Crystal record: Ca4Ag3AuP4 (Imm2)

Ca4Ag3AuP4 was built from CaAuP (P63/mmc) by replacing 75% of the Au by Ag in an ordered pattern.

r2SCAN: meta-GGA DFT, gave the structure
HSE06: hybrid DFT, relaxed for itself
PBEsol: plane-wave DFT, relaxed for itself
PET-MAD-S 1.6: machine-learned potential, relaxed for itself

Computing times, on virtual CPUs of a shared AMD EPYC server
Method | k-points | One run
r2SCAN | 8×8×8 | 2.6 min on 2 CPUs
PBEsol | 8×8×8 | 2.4 min on 1 CPU
HSE06 | 8×8×8 | 95 s on 16 CPUs
PET-MAD-S 1.6 | n/a | under 1 s on 1 CPU
One run is the wall time to compute the 12-atom cell from scratch, at fixed geometry with those k-points, plus any analysis of its bands, orbitals and charges, which differs between methods.

The formation energy's elemental references include orthorhombic P. The density of states is a broadened average over interpolated bands, and can be 20% or more from the value at the Fermi level itself.

data_Ca4Ag3AuP4
_symmetry_space_group_name_H-M 'Imm2'
_symmetry_Int_Tables_number 44
_cell_length_a 4.308
_cell_length_b 15.565
_cell_length_c 7.454
_cell_angle_alpha 90
_cell_angle_beta 90
_cell_angle_gamma 90
loop_
_atom_site_label
_atom_site_fract_x
_atom_site_fract_y
_atom_site_fract_z
P1 0.5 0 0.168
P2 0 0 0.6659
P3 0 0.2529 0.3333
Ca1 0 0.1257 0.0025
Ca2 0 0.3756 0.9979
Ag1 0 0.2487 0.6668
Au1 0 0 0.3318
Ag2 0 0.5 0.3333

Property | r2SCAN | HSE06 | PBEsol | PET-MAD-S 1.6
Band gap (eV) | 0.10 | 0.41 | 0.00 | n/a
Formation energy (eV/atom) | −0.891 | −0.835 | −0.816 | −0.893
Volume per atom (Å³) | 20.83 | 20.98 | 20.19 | 20.85
Bulk modulus (GPa) | n/a | n/a | n/a | 65
Density of states within 0.4 eV of E_F (states/eV per atom) | n/a | n/a | 0.19 | n/a

The r2SCAN gap is so narrow that the bands may be crossed or inverted.

At 0 K, r2SCAN finds no imaginary vibration at the zone centre.